Relaxed structures: CaFCl

In strained CaFCl, one Cl atom in 8 was replaced by O, Se or Te. All runs used one cell of 24 atoms, in which the atoms and the lattice normal to the strained plane relaxed.

CaFCl (P4/nmm), under +1.2% of biaxial strain in the (001) plane, relaxed in PBEsol:
{"group": "P4/nmm", "origin": 2, "cell": {"a": 3.892, "c": 6.657}, "sites": [["Ca", "2c", 0.25, 0.25, 0.1958], ["Cl", "2c", 0.25, 0.25, 0.6425], ["F", "2a", 0.25, 0.75, 0]]}

CaFCl (P4/nmm), under +1.2% of biaxial strain in the (001) plane, relaxed in r2SCAN:
{"group": "P4/nmm", "origin": 2, "cell": {"a": 3.892, "c": 6.804}, "sites": [["Ca", "2c", 0.25, 0.25, 0.1938], ["Cl", "2c", 0.25, 0.25, 0.6458], ["F", "2a", 0.25, 0.75, 0]]}

O substituting for Cl in CaFCl (P4/nmm), under +1.2% of biaxial strain in the (001) plane, 1 in 8, spin-polarized, relaxed in PBEsol:
{"group": "I4mm", "cell": {"a": 7.784, "c": 13.26}, "sites": [["Ca", "2a", 0, 0, 0.1705], ["Ca", "2a", 0, 0, 0.6469], ["Ca", "4b", 0, 0.5, 0.1528], ["Ca", "8c", 0.2382, 0.2382, 0.8518], ["Cl", "2a", 0, 0, 0.4349], ["Cl", "4b", 0, 0.5, 0.4303], ["Cl", "8c", 0.2346, 0.2346, 0.0693], ["F", "8d", 0, 0.2473, 0.7441], ["F", "8d", 0, 0.2551, 0.2571], ["O", "2a", 0, 0, 0.8918]]}

Se substituting for Cl in CaFCl (P4/nmm), under +1.2% of biaxial strain in the (001) plane, 1 in 8, spin-polarized, relaxed in PBEsol:
{"group": "I4mm", "cell": {"a": 7.784, "c": 13.58}, "sites": [["Ca", "2a", 0, 0, 0.162], ["Ca", "2a", 0, 0, 0.6516], ["Ca", "4b", 0, 0.5, 0.1524], ["Ca", "8c", 0.249, 0.249, 0.3479], ["Cl", "2a", 0, 0, 0.4304], ["Cl", "4b", 0, 0.5, 0.4279], ["Cl", "8c", 0.2454, 0.2454, 0.0724], ["F", "8d", 0, 0.2499, 0.7468], ["F", "8d", 0, 0.2507, 0.2518], ["Se", "2a", 0, 0, 0.9197]]}

Se substituting for Cl in CaFCl (P4/nmm), under +1.2% of biaxial strain in the (001) plane, 1 in 8, spin-polarized, relaxed in r2SCAN:
{"group": "I4mm", "cell": {"a": 7.784, "c": 13.972}, "sites": [["Ca", "2a", 0, 0, 0.1622], ["Ca", "2a", 0, 0, 0.653], ["Ca", "4b", 0, 0.5, 0.1544], ["Ca", "8c", 0.2484, 0.2484, 0.3458], ["Cl", "2a", 0, 0, 0.4274], ["Cl", "4b", 0, 0.5, 0.4253], ["Cl", "8c", 0.2468, 0.2468, 0.0751], ["F", "8d", 0, 0.2497, 0.7476], ["F", "8d", 0, 0.2503, 0.2512], ["Se", "2a", 0, 0, 0.9191]]}
